Tetragonal HgSnBi2 from first principles

HgSnBi2 was derived from ZnSnAs2 (I-42d) by replacing Zn by Hg, then replacing As by Bi.

r2SCAN: meta-GGA DFT (our DFT code), gave the structure
HSE06: hybrid DFT (our DFT code), at the r2SCAN geometry
PBEsol: plane-wave DFT (our DFT code), relaxed for itself
PET-OMAD-S: machine-learned potential, relaxed for itself

Computing times, on virtual CPUs of a shared AMD EPYC server
Method | k-points | One run
r2SCAN (our DFT code) | 8×8×8 | 2.6 min on 2 CPUs
r2SCAN (VASP) | 8×8×8 | not given
PBEsol (our DFT code) | 8×8×8 | 3 min on 1 CPU
rSCAN (VASP) | 8×8×8 | not given
TASK (VASP) | 8×8×8 | not given
HSE06 (our DFT code) | 8×8×8 | 2.2 min on 16 CPUs
HISS+SOC (our DFT code) | 5×5×5 | 3.2 min on 16 CPUs
PET-OMAD-S | n/a | under 1 s on 1 CPU
One run is the wall time to compute the 8-atom cell from scratch, at fixed geometry with those k-points, plus any analysis of its bands, orbitals and charges, which differs between methods.

HSE06 tends to make a metal's bands too wide and its moments too large, so a GGA is often nearer to measurement. The density of states is a broadened average over interpolated bands, and can be 20% or more from the value at the Fermi level itself.

{"space_group": "I-42d (No. 122)", "abc_angstrom": [6.787, 6.787, 13.388], "angles": [90, 90, 90], "sites": [["Hg", "4a", 0, 0, 0], ["Bi", "8d", 0.25, 0.2541, 0.375], ["Sn", "4b", 0, 0, 0.5]]}

Property | Method and value
Formation energy (eV/atom) | r2SCAN gives 0.115, PBEsol gives 0.132, PET-OMAD-S gives 0.139
Volume per atom (Å³) | r2SCAN gives 38.54, PBEsol gives 37.75, PET-OMAD-S gives 37.63
Density of states within 0.4 eV of E_F (states/eV per atom) | r2SCAN gives 0.19, HSE06 gives 0.14, PBEsol gives 0.23

It has no band gap in r2SCAN. It has none in HSE06 either.

At 0 K, PET-OMAD-S finds a vibration that is very soft or unstable. In r2SCAN it is unstable against its elements.